Magnetic moments of Ni3P2O8 (P21/c)

The starting structure is Materials Project mp-22697.

VASP relaxed the atoms and the lattice in PBE+U, with PBE PAW potentials (O, P, Ni_pv), a 520 eV cutoff, Gaussian smearing of 0.05 eV, U = 6.2 eV on Ni d and 4×5×2 k-points along the computed cell's own vectors. r2SCAN was run once at that geometry, with no U, from the same starting spins. The spins are collinear and spin–orbit coupling is left out, so no moment has an orbital part. An atom's moment is the part within a sphere round it, so the atoms' moments needn't add up to the cell's. In a test, such moments on V to Ni lay typically 0.2 to 0.4 μB from measured ordered moments. In a test, a search of spin orders like the one below ended with antiparallel spins for three in four known antiferromagnets, and with parallel ones for seven in eight ferromagnets.

Computing times, on virtual CPUs of a shared Intel Xeon server
Method | k-points | Work | Runs | Total CPU time
PBE+U (VASP) | 4×5×2 | 1 cell of 26 atoms, relaxed | 6 | 4.4 h
r2SCAN (VASP) | 4×5×2 | 1 cell of 26 atoms, fixed geometry | 1 | 92 min
A total includes any relaxation, mostly from another method's geometry, and further runs for band edges, spin states, other properties or references, whose cells and meshes can differ.

The PBE+U formation energy is against the pure elements, each relaxed by the same method but with no U on Ni. It includes the fitted corrections of Wang et al. (2021) that the Materials Project uses: −0.687 eV for each O and −2.541 eV for each Ni. In a test on known compounds, such values lay typically 0.05 eV per atom from measured enthalpies, and over 0.18 in one case of ten. It doesn't show whether the crystal is stable against other compounds.

The crystal is monoclinic (P21/c). Its 26-atom cell in POSCAR format:
Ni3P2O8
1.0
5.8987 0 0.019
0 4.7497 0
-0.1733 0 10.2152
O P Ni
16 4 6
Direct
0.4662 0.7356 0.162
0.5339 0.2356 0.338
0.5339 0.2644 0.838
0.4662 0.7644 0.662
0.053 0.6992 0.1743
0.947 0.1992 0.3257
0.947 0.3008 0.8257
0.053 0.8008 0.6743
0.2574 0.8088 0.4528
0.7426 0.3088 0.0472
0.2689 0.2449 0.6024
0.7311 0.7449 0.8976
0.7311 0.7551 0.3976
0.7426 0.1912 0.5472
0.2574 0.6912 0.9528
0.2689 0.2551 0.1024
0.2524 0.5779 0.0954
0.7476 0.0779 0.4046
0.7476 0.4221 0.9046
0.2524 0.9221 0.5954
0.7584 0.5139 0.2252
0.2416 0.0139 0.2748
0.7584 0.9861 0.7252
0.2416 0.4861 0.7748
0.5 0 0
0.5 0.5 0.5

Spin moments in μB, in the same order of atoms:
PBE+U: −0.03 0.03 −0.03 0.03 0.00 0.00 0.00 0.00 0.01 −0.01 0.05 −0.05 0.05 0.01 −0.01 −0.05 0.00 0.00 0.00 0.00 1.81 −1.81 −1.81 1.81 −1.79 1.79
r2SCAN: −0.04 0.04 −0.04 0.04 −0.01 0.01 −0.01 0.01 0.02 −0.02 0.07 −0.07 0.07 0.02 −0.02 −0.07 0.00 0.00 0.00 0.00 1.72 −1.72 −1.72 1.72 −1.69 1.69

Net spin moment of the 26-atom cell: PBE+U gives 0.00 μB, r2SCAN gives 0.00 μB
Formation energy: PBE+U gives −2.131 eV/atom
Volume: PBE+U gives 11.01 Å³ per atom

In PBE+U the state given has antiparallel spins that cancel, and a gap at the computed k-points. Its spins started with sizes of 3 μB on Ni. The crystal was first relaxed from a start with parallel spins, and two other patterns of signs were then tried at that geometry. The lower lay 3 meV per atom of Ni below the first state, so it was relaxed in its turn and is the one given. The first had parallel spins, with a net moment of 12.00 μB for this cell. So small a difference leaves the true order open. The relaxation kept the symmetry of the atoms and their starting spins. Any distortions of under 0.02 Å were then averaged out.